Relaxed structures: SrCaI4

Sheets with different numbers of (100) layers were taken from layered SrCaI4, stacked as in the bulk. Indices refer to the conventional cell of the ordered crystal (P2/m). On the hexagonal axes of the simpler crystal in which Ca and Sr aren't told apart, (100) is of the type {0001}. Each sheet stands free in vacuum, and its atoms and in-plane lattice relaxed.

SrCaI4 (P2/m), relaxed in HSE06+D3 (VASP):
{"group": "P2/m", "cell": {"a": 7.148, "b": 4.648, "c": 8.082, "beta": 90.16}, "sites": [["Ca", "1f", 0, 0.5, 0.5], ["I", "2m", 0.2437, 0, 0.3446], ["I", "2n", 0.251, 0.5, 0.8216], ["Sr", "1a", 0, 0, 0]]}

A sheet of SrCaI4 (P2/m), 1 layer, relaxed in HSE06+D3 (VASP):
6
Lattice="8.0754 0 0 0 4.6456 0 0 0 16.6923" pbc="T T F"
I 6.628 2.323 6.545
I 2.779 0 6.59
Sr 0 0 8.346
Ca 4.038 2.323 8.346
I 5.296 0 10.103
I 1.447 2.323 10.147

A sheet of SrCaI4 (P2/m), 1 layer, relaxed in rVV10 (our DFT code):
6
Lattice="8.0075 0 0 0 4.6026 0 0 0 16.6923" pbc="T T F"
I 6.566 2.301 6.501
I 2.761 0 6.551
Sr 0 0 8.346
Ca 4.004 2.301 8.346
I 5.247 0 10.141
I 1.441 2.301 10.191

A sheet of SrCaI4 (P2/m), 1 layer, relaxed in r2SCAN+D3(BJ) (our DFT code):
6
Lattice="8.0238 0 0 0 4.6115 0 0 0 16.6923" pbc="T T F"
I 6.581 2.306 6.531
I 2.765 0 6.579
Sr 0 0 8.346
Ca 4.012 2.306 8.346
I 5.259 0 10.114
I 1.443 2.306 10.162

A sheet of SrCaI4 (P2/m), 2 layers, relaxed in HSE06+D3 (VASP):
12
Lattice="8.0852 0 0 0 4.6506 0 0 0 23.5887" pbc="T T F"
I 2.778 0 6.496
I 6.636 2.325 6.451
Sr 8.083 0 8.247
Ca 4.04 2.325 8.245
I 5.3 0 9.987
I 1.446 2.325 10.039
I 6.656 2.325 13.55
I 2.802 0 13.602
Sr 0.02 0 15.341
Ca 4.062 2.325 15.344
I 5.324 0 17.093
I 1.467 2.325 17.137

A sheet of SrCaI4 (P2/m), 2 layers, relaxed in rVV10 (our DFT code):
12
Lattice="8.0093 0 0 0 4.6028 0 0 0 23.5887" pbc="T T F"
I 2.758 0 6.54
I 6.567 2.301 6.489
Sr -0.001 0 8.333
Ca 4.002 2.301 8.332
I 5.248 0 10.118
I 1.437 2.301 10.184
I 6.589 2.301 13.404
I 2.778 0 13.47
Sr 0.018 0 15.255
Ca 4.024 2.301 15.257
I 5.268 0 17.049
I 1.459 2.301 17.099

A sheet of SrCaI4 (P2/m), 2 layers, relaxed in r2SCAN+D3(BJ) (our DFT code):
12
Lattice="8.0227 0 0 0 4.61 0 0 0 23.5887" pbc="T T F"
I 2.76 0 6.529
I 6.579 2.305 6.482
Sr 8.021 0 8.296
Ca 4.009 2.305 8.293
I 5.257 0 10.05
I 1.44 2.305 10.109
I 2.783 0 13.539
I 6.599 2.305 13.479
Sr 0.018 0 15.293
Ca 4.031 2.305 15.295
I 5.279 0 17.059
I 1.46 2.305 17.107
